Relaxed structures: GaN

In GaN, one N atom in 18 was replaced by C, P or Se. All runs used one cell of 36 atoms, in which the atoms and the lattice relaxed.

GaN (P63mc), relaxed in MS2 (GPAW):
{"group": "P6_3mc", "cell": {"a": 3.227, "c": 5.246}, "sites": [["Ga", "2b", "1/3", "2/3", 0.9989], ["N", "2b", "1/3", "2/3", 0.3761]]}

C substituting for N in GaN (P63mc), 1 in 18, relaxed in PBEsol (VASP):
{"group": "R3m", "cell": {"a": 9.549, "c": 15.628}, "sites": [["C", "3a", 0, 0, 0.9313], ["Ga", "3a", 0, 0, 0.0558], ["Ga", "3a", 0, 0, 0.3891], ["Ga", "3a", 0, 0, 0.7228], ["Ga", "9b", 0.2216, 0.1108, 0.888], ["Ga", "9b", 0.2218, 0.1109, 0.5554], ["Ga", "9b", 0.2219, 0.4438, 0.8898], ["Ga", "18c", 0.0012, 0.3341, 0.7222], ["N", "3a", 0, 0, 0.2641], ["N", "3a", 0, 0, 0.597], ["N", "9b", 0.2214, 0.4428, 0.4291], ["N", "9b", 0.2216, 0.4432, 0.7656], ["N", "9b", 0.2221, 0.4443, 0.0969], ["N", "18c", 0.0013, 0.334, 0.2638]]}

C substituting for N in GaN (P63mc), 1 in 18, relaxed in MS2 (GPAW):
{"group": "R3m", "cell": {"a": 9.688, "c": 15.819}, "sites": [["C", "3a", 0, 0, 0.9315], ["Ga", "3a", 0, 0, 0.0565], ["Ga", "3a", 0, 0, 0.3891], ["Ga", "3a", 0, 0, 0.7229], ["Ga", "9b", 0.2217, 0.1108, 0.5554], ["Ga", "9b", 0.2219, 0.4438, 0.89], ["Ga", "9b", 0.2222, 0.1111, 0.8878], ["Ga", "18c", 0.0012, 0.3342, 0.7222], ["N", "3a", 0, 0, 0.264], ["N", "3a", 0, 0, 0.597], ["N", "9b", 0.2214, 0.4429, 0.429], ["N", "9b", 0.2216, 0.4433, 0.7655], ["N", "9b", 0.2221, 0.4443, 0.0968], ["N", "18c", 0.0012, 0.334, 0.2637]]}

P substituting for N in GaN (P63mc), 1 in 18, relaxed in PBEsol (VASP):
{"group": "R3m", "cell": {"a": 9.647, "c": 15.745}, "sites": [["Ga", "3a", 0, 0, 0.074], ["Ga", "3a", 0, 0, 0.3885], ["Ga", "3a", 0, 0, 0.7232], ["Ga", "9b", 0.2103, 0.4206, 0.5494], ["Ga", "9b", 0.2204, 0.4407, 0.892], ["Ga", "9b", 0.2219, 0.111, 0.5553], ["Ga", "18c", 0.0019, 0.3349, 0.7213], ["N", "3a", 0, 0, 0.2633], ["N", "3a", 0, 0, 0.5965], ["N", "9b", 0.2195, 0.4391, 0.7685], ["N", "9b", 0.2202, 0.4403, 0.4263], ["N", "9b", 0.2219, 0.4439, 0.096], ["N", "18c", 0.0052, 0.335, 0.2636], ["P", "3a", 0, 0, 0.9329]]}

P substituting for N in GaN (P63mc), 1 in 18, relaxed in MS2 (GPAW):
{"group": "R3m", "cell": {"a": 9.784, "c": 15.934}, "sites": [["Ga", "3a", 0, 0, 0.0747], ["Ga", "3a", 0, 0, 0.3884], ["Ga", "3a", 0, 0, 0.723], ["Ga", "9b", 0.2102, 0.4205, 0.5493], ["Ga", "9b", 0.2204, 0.4409, 0.8922], ["Ga", "9b", 0.2217, 0.1109, 0.5553], ["Ga", "18c", 0.0019, 0.3349, 0.7214], ["N", "3a", 0, 0, 0.263], ["N", "3a", 0, 0, 0.5964], ["N", "9b", 0.2193, 0.4387, 0.7684], ["N", "9b", 0.2204, 0.4408, 0.4259], ["N", "9b", 0.222, 0.4441, 0.0959], ["N", "18c", 0.0051, 0.3348, 0.2636], ["P", "3a", 0, 0, 0.933]]}

Se substituting for N in GaN (P63mc), 1 in 18, relaxed in PBEsol (VASP):
{"group": "R3m", "cell": {"a": 9.696, "c": 15.861}, "sites": [["Ga", "3a", 0, 0, 0.0823], ["Ga", "3a", 0, 0, 0.3885], ["Ga", "3a", 0, 0, 0.7225], ["Ga", "9b", 0.2032, 0.4064, 0.5468], ["Ga", "9b", 0.2204, 0.4407, 0.8921], ["Ga", "9b", 0.2214, 0.1107, 0.5549], ["Ga", "18c", 0.0004, 0.332, 0.0546], ["N", "3a", 0, 0, 0.2626], ["N", "3a", 0, 0, 0.5969], ["N", "9b", 0.2195, 0.439, 0.7681], ["N", "9b", 0.2203, 0.4407, 0.4266], ["N", "9b", 0.2219, 0.4437, 0.0959], ["N", "18c", 0.0046, 0.3344, 0.2638], ["Se", "3a", 0, 0, 0.9332]]}

Se substituting for N in GaN (P63mc), 1 in 18, relaxed in MS2 (GPAW):
{"group": "R3m", "cell": {"a": 9.823, "c": 16.031}, "sites": [["Ga", "3a", 0, 0, 0.0825], ["Ga", "3a", 0, 0, 0.3883], ["Ga", "3a", 0, 0, 0.7222], ["Ga", "9b", 0.2036, 0.4072, 0.547], ["Ga", "9b", 0.2205, 0.441, 0.8921], ["Ga", "9b", 0.2212, 0.1106, 0.5549], ["Ga", "18c", 0.0005, 0.3322, 0.0548], ["N", "3a", 0, 0, 0.2623], ["N", "3a", 0, 0, 0.5967], ["N", "9b", 0.2192, 0.4384, 0.7679], ["N", "9b", 0.2207, 0.4414, 0.4262], ["N", "9b", 0.2221, 0.4441, 0.0959], ["N", "18c", 0.0046, 0.3341, 0.264], ["Se", "3a", 0, 0, 0.9333]]}
